Relaxed structures: Sr2Ca3Pt2

In Sr2Ca3Pt2, every Pt atom was replaced by Ni or Ir. Each began in the structure of Sr2Ca3Pt2, and the atoms and the lattice relaxed within its symmetry.

Sr2Ca3Pt2 (C2/m), relaxed in PBEsol (our DFT code):
{"group": "C2/m", "cell": {"a": 12.582, "b": 4.173, "c": 8.74, "beta": 113.79}, "sites": [["Ca", "2a", 0, 0, 0], ["Ca", "4i", 0.1325, 0, 0.4305], ["Pt", "4i", 0.1685, 0.5, 0.22], ["Sr", "4i", 0.1622, 0.5, 0.8085]]}

Sr2Ca3Pt2 (C2/m), relaxed in mBEEF (VASP):
{"group": "C2/m", "cell": {"a": 13.102, "b": 4.236, "c": 9.02, "beta": 114.2}, "sites": [["Ca", "2a", 0, 0, 0], ["Ca", "4i", 0.1329, 0, 0.4281], ["Pt", "4i", 0.1706, 0.5, 0.2209], ["Sr", "4i", 0.1662, 0.5, 0.8072]]}

Sr2Ca3Pt2 (C2/m), relaxed in HSE06 (our DFT code):
{"group": "C2/m", "cell": {"a": 13.046, "b": 4.185, "c": 9.065, "beta": 114.51}, "sites": [["Ca", "2a", 0, 0, 0], ["Ca", "4i", 0.1324, 0, 0.4282], ["Pt", "4i", 0.1697, 0.5, 0.2232], ["Sr", "4i", 0.1658, 0.5, 0.8049]]}

Sr2Ca3Pt2 (C2/m), relaxed in LDA (SIESTA):
{"group": "C2/m", "cell": {"a": 12.154, "b": 4.142, "c": 8.611, "beta": 113.6}, "sites": [["Ca", "2a", 0, 0, 0], ["Ca", "4i", 0.1316, 0, 0.4323], ["Pt", "4i", 0.1649, 0.5, 0.2204], ["Sr", "4i", 0.1572, 0.5, 0.8077]]}

Sr2Ca3Ni2 (C2/m), relaxed in PBEsol (our DFT code):
{"group": "C2/m", "cell": {"a": 12.61, "b": 4.021, "c": 9.06, "beta": 114.58}, "sites": [["Ca", "2a", 0, 0, 0], ["Ca", "4i", 0.1286, 0, 0.4258], ["Ni", "4i", 0.1671, 0.5, 0.2288], ["Sr", "4i", 0.1671, 0.5, 0.8007]]}

Sr2Ca3Ni2 (C2/m), relaxed in HSE06 (our DFT code):
{"group": "C2/m", "cell": {"a": 13.136, "b": 4.039, "c": 9.514, "beta": 115.63}, "sites": [["Ca", "2a", 0, 0, 0], ["Ca", "4i", 0.1272, 0, 0.4232], ["Ni", "4i", 0.1676, 0.5, 0.2365], ["Sr", "4i", 0.1723, 0.5, 0.7952]]}

Sr2Ca3Ni2 (C2/m), relaxed in LDA (SIESTA):
{"group": "C2/m", "cell": {"a": 12.16, "b": 3.987, "c": 8.726, "beta": 113.99}, "sites": [["Ca", "2a", 0, 0, 0], ["Ca", "4i", 0.1293, 0, 0.4286], ["Ni", "4i", 0.1648, 0.5, 0.225], ["Sr", "4i", 0.1619, 0.5, 0.8033]]}

Sr2Ca3Ir2 (C2/m), relaxed in PBEsol (our DFT code):
{"group": "C2/m", "cell": {"a": 11.712, "b": 4.255, "c": 8.508, "beta": 112.1}, "sites": [["Ca", "2a", 0, 0, 0], ["Ca", "4i", 0.1349, 0, 0.43], ["Ir", "4i", 0.1617, 0.5, 0.217], ["Sr", "4i", 0.1593, 0.5, 0.8111]]}

Sr2Ca3Ir2 (C2/m), relaxed in mBEEF (VASP):
{"group": "C2/m", "cell": {"a": 12.244, "b": 4.288, "c": 8.767, "beta": 112.43}, "sites": [["Ca", "2a", 0, 0, 0], ["Ca", "4i", 0.1342, 0, 0.4283], ["Ir", "4i", 0.1649, 0.5, 0.2179], ["Sr", "4i", 0.164, 0.5, 0.8112]]}

Sr2Ca3Ir2 (C2/m), relaxed in HSE06 (our DFT code):
{"group": "C2/m", "cell": {"a": 12.035, "b": 4.288, "c": 8.704, "beta": 112.34}, "sites": [["Ca", "2a", 0, 0, 0], ["Ca", "4i", 0.135, 0, 0.4281], ["Ir", "4i", 0.1624, 0.5, 0.2187], ["Sr", "4i", 0.1625, 0.5, 0.8091]]}

Sr2Ca3Ir2 (C2/m), relaxed in LDA (SIESTA):
{"group": "C2/m", "cell": {"a": 11.354, "b": 4.218, "c": 8.391, "beta": 112.08}, "sites": [["Ca", "2a", 0, 0, 0], ["Ca", "4i", 0.1344, 0, 0.4309], ["Ir", "4i", 0.1589, 0.5, 0.2175], ["Sr", "4i", 0.1555, 0.5, 0.8089]]}

Sr2Ca3Ni2 (C2/m), held on the lattice of Sr2Ca3Pt2, relaxed in r2SCAN (our DFT code):
{"group": "C2/m", "cell": {"a": 12.856, "b": 4.212, "c": 8.894, "beta": 114.2}, "sites": [["Ca", "2a", 0, 0, 0], ["Ca", "4i", 0.1315, 0, 0.4276], ["Ni", "4i", 0.1677, 0.5, 0.2233], ["Sr", "4i", 0.1655, 0.5, 0.8034]]}

Sr2Ca3Ni2 (C2/m), held on the lattice of Sr2Ca3Pt2, relaxed in PBEsol (our DFT code):
{"group": "C2/m", "cell": {"a": 12.583, "b": 4.173, "c": 8.74, "beta": 113.79}, "sites": [["Ca", "2a", 0, 0, 0], ["Ca", "4i", 0.1315, 0, 0.4286], ["Ni", "4i", 0.1677, 0.5, 0.2219], ["Sr", "4i", 0.1646, 0.5, 0.8053]]}

Sr2Ca3Ni2 (C2/m), held on the lattice of Sr2Ca3Pt2, relaxed in HSE06 (our DFT code):
{"group": "C2/m", "cell": {"a": 13.046, "b": 4.185, "c": 9.062, "beta": 114.49}, "sites": [["Ca", "2a", 0, 0, 0], ["Ca", "4i", 0.1302, 0, 0.4262], ["Ni", "4i", 0.1694, 0.5, 0.227], ["Sr", "4i", 0.1681, 0.5, 0.8011]]}

Sr2Ca3Ni2 (C2/m), held on the lattice of Sr2Ca3Pt2, relaxed in LDA (SIESTA):
{"group": "C2/m", "cell": {"a": 12.16, "b": 4.141, "c": 8.61, "beta": 113.6}, "sites": [["Ca", "2a", 0, 0, 0], ["Ca", "4i", 0.1316, 0, 0.43], ["Ni", "4i", 0.1642, 0.5, 0.223], ["Sr", "4i", 0.1606, 0.5, 0.8047]]}
